Relaxed structures: Zr2V3Al

The amount of Mo in Zr2V3Al was varied, by putting it in place of one Zr atom in cells of 24 and 12 atoms. In each cell the atoms and the lattice relaxed.

Zr2V3Al (R-3m), relaxed in PBEsol (our DFT code):
{"group": "R-3m", "cell": {"a": 5.023, "c": 13.507}, "sites": [["Al", "3a", 0, 0, 0], ["V", "9d", 0, 0.5, 0.5], ["Zr", "6c", 0, 0, 0.3768]]}

Zr2V3Al (R-3m), relaxed in vdW-DF-cx (VASP):
{"group": "R-3m", "cell": {"a": 5.033, "c": 13.535}, "sites": [["Al", "3a", 0, 0, 0], ["V", "9d", 0, 0.5, 0.5], ["Zr", "6c", 0, 0, 0.3767]]}

Zr2V3Al (R-3m), relaxed in r2SCAN+SOC (our DFT code):
{"group": "R-3m", "cell": {"a": 5.084, "c": 13.575}, "sites": [["Al", "3a", 0, 0, 0], ["V", "9d", 0, 0.5, 0.5], ["Zr", "6c", 0, 0, 0.3765]]}

Zr2V3Al (R-3m), relaxed in SCAN+rVV10 (VASP):
{"group": "R-3m", "cell": {"a": 5.051, "c": 13.574}, "sites": [["Al", "3a", 0, 0, 0], ["V", "9d", 0, 0.5, 0.5], ["Zr", "6c", 0, 0, 0.3767]]}

Zr2V3Al (R-3m), relaxed in HSE06 (our DFT code):
{"group": "R-3m", "cell": {"a": 5.068, "c": 13.526}, "sites": [["Al", "3a", 0, 0, 0], ["V", "9d", 0, 0.5, 0.5], ["Zr", "6c", 0, 0, 0.377]]}

Mo substituting for Zr in Zr2V3Al (R-3m), 12.5% Mo, relaxed in r2SCAN (our DFT code):
{"group": "R3m", "cell": {"a": 10.088, "c": 13.496}, "sites": [["Al", "3a", 0, 0, 0.9991], ["Al", "9b", 0.006, 0.503, 0], ["Mo", "3a", 0, 0, 0.3805], ["V", "9b", 0.0829, 0.1658, 0.1667], ["V", "9b", 0.1696, 0.0848, 0.8338], ["V", "18c", 0.0966, 0.4266, 0.165], ["Zr", "3a", 0, 0, 0.6277], ["Zr", "9b", 0.0002, 0.5001, 0.3766], ["Zr", "9b", 0.1705, 0.341, 0.9571]]}

Mo substituting for Zr in Zr2V3Al (R-3m), 12.5% Mo, relaxed in PBEsol (our DFT code):
{"group": "R3m", "cell": {"a": 9.976, "c": 13.413}, "sites": [["Al", "3a", 0, 0, 0.9995], ["Al", "9b", 0.0058, 0.5029, 0], ["Mo", "3a", 0, 0, 0.3799], ["V", "9b", 0.0826, 0.1652, 0.1674], ["V", "9b", 0.1691, 0.0846, 0.8338], ["V", "18c", 0.095, 0.4252, 0.1648], ["Zr", "3a", 0, 0, 0.626], ["Zr", "9b", 0.0004, 0.5002, 0.3766], ["Zr", "9b", 0.17, 0.34, 0.9573]]}

Mo substituting for Zr in Zr2V3Al (R-3m), 12.5% Mo, relaxed in vdW-DF-cx (VASP):
{"group": "R3m", "cell": {"a": 9.995, "c": 13.444}, "sites": [["Al", "3a", 0, 0, 0.9995], ["Al", "9b", 0.0054, 0.5027, 0.9999], ["Mo", "3a", 0, 0, 0.38], ["V", "9b", 0.0829, 0.1658, 0.1672], ["V", "9b", 0.1688, 0.0844, 0.8338], ["V", "18c", 0.0942, 0.4251, 0.165], ["Zr", "3a", 0, 0, 0.6258], ["Zr", "9b", 0.0002, 0.5001, 0.3766], ["Zr", "9b", 0.1703, 0.3406, 0.9574]]}

Mo substituting for Zr in Zr2V3Al (R-3m), 12.5% Mo, relaxed in r2SCAN+SOC (our DFT code):
{"group": "R3m", "cell": {"a": 10.087, "c": 13.497}, "sites": [["Al", "3a", 0, 0, 0.9992], ["Al", "9b", 0.0058, 0.5029, 0.9999], ["Mo", "3a", 0, 0, 0.3808], ["V", "9b", 0.0831, 0.1661, 0.1665], ["V", "9b", 0.1696, 0.0848, 0.8338], ["V", "18c", 0.0965, 0.4268, 0.165], ["Zr", "3a", 0, 0, 0.6281], ["Zr", "9b", 0.0001, 0.5001, 0.3766], ["Zr", "9b", 0.1706, 0.3412, 0.9572]]}

Mo substituting for Zr in Zr2V3Al (R-3m), 12.5% Mo, relaxed in SCAN+rVV10 (VASP):
{"group": "R3m", "cell": {"a": 10.027, "c": 13.486}, "sites": [["Al", "3a", 0, 0, 0.9997], ["Al", "9b", 0.0053, 0.5027, 0], ["Mo", "3a", 0, 0, 0.3801], ["V", "9b", 0.0845, 0.169, 0.1652], ["V", "9b", 0.1699, 0.085, 0.8351], ["V", "18c", 0.0974, 0.4276, 0.1648], ["Zr", "3a", 0, 0, 0.6286], ["Zr", "9b", 0.0004, 0.5002, 0.377], ["Zr", "9b", 0.1711, 0.3422, 0.9569]]}

Mo substituting for Zr in Zr2V3Al (R-3m), 12.5% Mo, relaxed in HSE06 (our DFT code):
{"group": "R3m", "cell": {"a": 10.031, "c": 13.497}, "sites": [["Al", "3a", 0, 0, 0.9984], ["Al", "9b", 0.0066, 0.5033, 0.0001], ["Mo", "3a", 0, 0, 0.3835], ["V", "9b", 0.0831, 0.1662, 0.1657], ["V", "9b", 0.1687, 0.0843, 0.8334], ["V", "18c", 0.0993, 0.4289, 0.1654], ["Zr", "3a", 0, 0, 0.6303], ["Zr", "9b", 0.1671, 0.3343, 0.7098], ["Zr", "9b", 0.1713, 0.3425, 0.9561]]}

Mo substituting for Zr in Zr2V3Al (R-3m), 25% Mo, relaxed in r2SCAN (our DFT code):
12
Lattice="-4.9921 0 0 2.4961 -4.3233 0 0 2.8822 8.9704" pbc="T T T"
Zr -2.496 -1.441 0.575
V 0 -1.447 2.269
V -3.739 0.723 2.269
V -1.253 0.723 2.269
Zr -2.496 -1.441 4
Al -2.496 1.441 4.49
Mo 0 0 5.122
V -1.259 -2.155 6.67
V 1.259 -2.155 6.67
V -2.496 -0.013 6.67
Zr 0 0 8.351
Al -2.496 -1.441 8.951

Mo substituting for Zr in Zr2V3Al (R-3m), 25% Mo, relaxed in PBEsol (our DFT code):
12
Lattice="-4.943 0 0 2.4715 -4.2808 0 0 2.8539 8.9095" pbc="T T T"
Zr -2.472 -1.427 0.576
V 0 -1.429 2.258
V -3.706 0.714 2.258
V -1.237 0.714 2.258
Zr -2.472 -1.427 3.964
Al -2.472 1.427 4.461
Mo 0 0 5.076
V -1.247 -2.134 6.625
V 1.247 -2.134 6.625
V -2.472 -0.013 6.625
Zr 0 0 8.292
Al -2.472 -1.427 8.893

Mo substituting for Zr in Zr2V3Al (R-3m), 25% Mo, relaxed in vdW-DF-cx (VASP):
12
Lattice="-4.9526 0 0 2.4763 -4.2891 0 0 2.8594 8.9298" pbc="T T T"
Zr -2.476 -1.43 0.579
V 0 -1.432 2.262
V -3.712 0.716 2.262
V -1.24 0.716 2.262
Zr -2.476 -1.43 3.975
Al -2.476 1.43 4.471
Mo 0 0 5.087
V -1.249 -2.138 6.641
V 1.249 -2.138 6.641
V -2.476 -0.012 6.641
Zr 0 0 8.31
Al -2.476 -1.43 8.913

Mo substituting for Zr in Zr2V3Al (R-3m), 25% Mo, relaxed in r2SCAN+SOC (our DFT code):
12
Lattice="-4.9924 0 0 2.4962 -4.3235 0 0 2.8824 8.9697" pbc="T T T"
Zr -2.496 -1.441 0.575
V 0 -1.447 2.269
V -3.74 0.723 2.269
V -1.253 0.723 2.269
Zr -2.496 -1.441 3.999
Al -2.496 1.441 4.49
Mo 0 0 5.121
V -1.259 -2.155 6.67
V 1.259 -2.155 6.67
V -2.496 -0.013 6.67
Zr 0 0 8.351
Al -2.496 -1.441 8.95

Mo substituting for Zr in Zr2V3Al (R-3m), 25% Mo, relaxed in SCAN+rVV10 (VASP):
12
Lattice="-4.9633 0 0 2.4816 -4.2983 0 0 2.8656 8.9585" pbc="T T T"
Zr -2.482 -1.433 0.584
V 0 -1.432 2.268
V -3.723 0.716 2.268
V -1.24 0.716 2.268
Zr -2.482 -1.433 3.994
Al -2.482 1.433 4.483
Mo 0 0 5.118
V -1.252 -2.142 6.657
V 1.252 -2.142 6.657
V -2.482 -0.013 6.657
Zr 0 0 8.342
Al -2.482 -1.433 8.937

Mo substituting for Zr in Zr2V3Al (R-3m), 25% Mo, relaxed in HSE06 (our DFT code):
12
Lattice="-4.9596 0 0 2.4798 -4.2951 0 0 2.8634 8.978" pbc="T T T"
Zr -2.48 -1.432 0.579
V -1.215 -3.565 2.256
V 1.215 -3.565 2.256
V 0 -1.46 2.256
Zr -2.48 -1.432 4.02
Al -2.48 1.432 4.497
Mo 0 0 5.156
V -1.258 -2.137 6.676
V 1.258 -2.137 6.676
V -2.48 -0.021 6.676
Zr 0 0 8.354
Al -2.48 -1.432 8.954
